Relaxed structures: Ag2O3

Shear strain was applied to Ag2O3 between [010] and [001]. The strain is the decrease of the right angle between them, in hundredths of a radian. Only the atoms relaxed in the strained cells.

Ag2O3 (Fdd2), +1.12% shear strain between [010] and [001], relaxed in HSE06 (VASP):
{"group": "Cc", "cell": {"a": 3.807, "b": 10.444, "c": 6.636, "beta": 106.03}, "sites": [["Ag", "4a", 0.0814, 0.0081, 0.4074], ["Ag", "4a", 0.173, 0.2583, 0.0922], ["O", "4a", 0.0771, 0.1068, 0.6632], ["O", "4a", 0.3091, 0.3749, 0.5014], ["O", "4a", 0.4137, 0.1437, 0.3358]]}

Ag2O3 (Fdd2), +1.12% shear strain between [010] and [001], relaxed in PBEsol (VASP):
{"group": "Cc", "cell": {"a": 3.684, "b": 10.437, "c": 6.652, "beta": 105.43}, "sites": [["Ag", "4a", 0.0794, 0.0075, 0.4065], ["Ag", "4a", 0.1717, 0.2577, 0.0934], ["O", "4a", 0.0897, 0.1087, 0.6643], ["O", "4a", 0.2879, 0.3748, 0.5011], ["O", "4a", 0.4255, 0.1418, 0.3347]]}

Ag2O3 (Fdd2), +1.12% shear strain between [010] and [001], relaxed in r2SCAN (VASP):
{"group": "Cc", "cell": {"a": 3.681, "b": 10.506, "c": 6.697, "beta": 105.31}, "sites": [["Ag", "4a", 0.08, 0.0074, 0.4067], ["Ag", "4a", 0.1722, 0.2576, 0.0931], ["O", "4a", 0.0888, 0.1078, 0.6641], ["O", "4a", 0.2885, 0.3749, 0.5011], ["O", "4a", 0.4247, 0.1427, 0.335]]}

Ag2O3 (Fdd2), +2.25% shear strain between [010] and [001], relaxed in HSE06 (VASP):
{"group": "Cc", "cell": {"a": 3.807, "b": 10.444, "c": 6.615, "beta": 105.43}, "sites": [["Ag", "4a", 0.0817, 0.008, 0.4073], ["Ag", "4a", 0.1725, 0.2585, 0.0921], ["O", "4a", 0.0766, 0.1071, 0.6627], ["O", "4a", 0.3098, 0.3748, 0.5028], ["O", "4a", 0.4135, 0.144, 0.3352]]}

Ag2O3 (Fdd2), +2.25% shear strain between [010] and [001], relaxed in PBEsol (VASP):
{"group": "Cc", "cell": {"a": 3.684, "b": 10.437, "c": 6.632, "beta": 104.83}, "sites": [["Ag", "4a", 0.0798, 0.0074, 0.4064], ["Ag", "4a", 0.1712, 0.2579, 0.0933], ["O", "4a", 0.0892, 0.1089, 0.6639], ["O", "4a", 0.2885, 0.3747, 0.5021], ["O", "4a", 0.4255, 0.1421, 0.3343]]}

Ag2O3 (Fdd2), +2.25% shear strain between [010] and [001], relaxed in r2SCAN (VASP):
{"group": "Cc", "cell": {"a": 3.681, "b": 10.506, "c": 6.678, "beta": 104.71}, "sites": [["Ag", "4a", 0.0805, 0.0073, 0.4067], ["Ag", "4a", 0.1716, 0.2577, 0.093], ["O", "4a", 0.0883, 0.1081, 0.6637], ["O", "4a", 0.289, 0.3748, 0.5021], ["O", "4a", 0.4247, 0.1429, 0.3345]]}

Ag2O3 (Fdd2), +3.38% shear strain between [010] and [001], relaxed in HSE06 (VASP):
{"group": "Cc", "cell": {"a": 3.808, "b": 10.444, "c": 6.595, "beta": 104.83}, "sites": [["Ag", "4a", 0.078, 0.2414, 0.4081], ["Ag", "4a", 0.168, 0.492, 0.0929], ["O", "4a", 0.1738, 0.3926, 0.8378], ["O", "4a", 0.3366, 0.1443, 0.6653], ["O", "4a", 0.4394, 0.3747, 0.4958]]}

Ag2O3 (Fdd2), +3.38% shear strain between [010] and [001], relaxed in PBEsol (VASP):
{"group": "Cc", "cell": {"a": 3.684, "b": 10.437, "c": 6.612, "beta": 104.23}, "sites": [["Ag", "4a", 0.0803, 0.0073, 0.4063], ["Ag", "4a", 0.1706, 0.258, 0.0933], ["O", "4a", 0.0887, 0.1092, 0.6634], ["O", "4a", 0.289, 0.3746, 0.5032], ["O", "4a", 0.4256, 0.1423, 0.3338]]}

Ag2O3 (Fdd2), +3.38% shear strain between [010] and [001], relaxed in r2SCAN (VASP):
{"group": "Cc", "cell": {"a": 3.682, "b": 10.506, "c": 6.658, "beta": 104.1}, "sites": [["Ag", "4a", 0.081, 0.0072, 0.4066], ["Ag", "4a", 0.1711, 0.2578, 0.093], ["O", "4a", 0.0878, 0.1083, 0.6633], ["O", "4a", 0.2896, 0.3746, 0.5032], ["O", "4a", 0.4247, 0.1432, 0.334]]}
